Crystal record: Pt2ZrS5Se (P3m1)

This crystal was modelled from Hf2ZrS5Se (P3m1; itself made from HfS2 by substitution) by replacing Hf by Pt.

How was it computed?
GPAW relaxed the cell in PBE+D3(BJ), with GPAW's PBE PAW data sets, plane waves to 550 eV, Gaussian smearing of 0.1 eV, D3(BJ) dispersion.

Computing times, on virtual CPUs of a shared server
Method | k-points | One run
PBE+D3(BJ) (GPAW) | 11×11×2 | 3.4 min on 2 CPUs
One run is the wall time to compute the 9-atom cell from scratch, at fixed geometry with those k-points, plus any analysis of its bands, orbitals and charges, which differs between methods.

The density of states is a broadened average over interpolated bands, and can be 20% or more from the value at the Fermi level itself. The formation energy's elemental references include the S8 molecule.

Where are the atoms?
data_Pt2ZrS5Se
_symmetry_space_group_name_H-M 'P3m1'
_symmetry_Int_Tables_number 156
_cell_length_a 3.61
_cell_length_b 3.61
_cell_length_c 15.362
_cell_angle_alpha 90
_cell_angle_beta 90
_cell_angle_gamma 120
loop_
_atom_site_label
_atom_site_fract_x
_atom_site_fract_y
_atom_site_fract_z
S1 0.6667 0.3333 0.2409
S2 0.6667 0.3333 0.6031
S3 0.3333 0.6667 0.4334
S4 0.6667 0.3333 0.8999
S5 0.3333 0.6667 0.7585
Se1 0.3333 0.6667 0.0668
Zr1 0 0 0.3377
Pt1 0 0 0.9782
Pt2 0 0 0.6814

What does the calculation predict?
Property | PBE+D3(BJ)
Formation energy (eV/atom) | −0.846
Volume per atom (Å³) | 19.27
Density of states at E_F (states/eV per atom) | 0.13

It has no band gap in PBE+D3(BJ), and the states at the Fermi level are mainly S p and Zr d.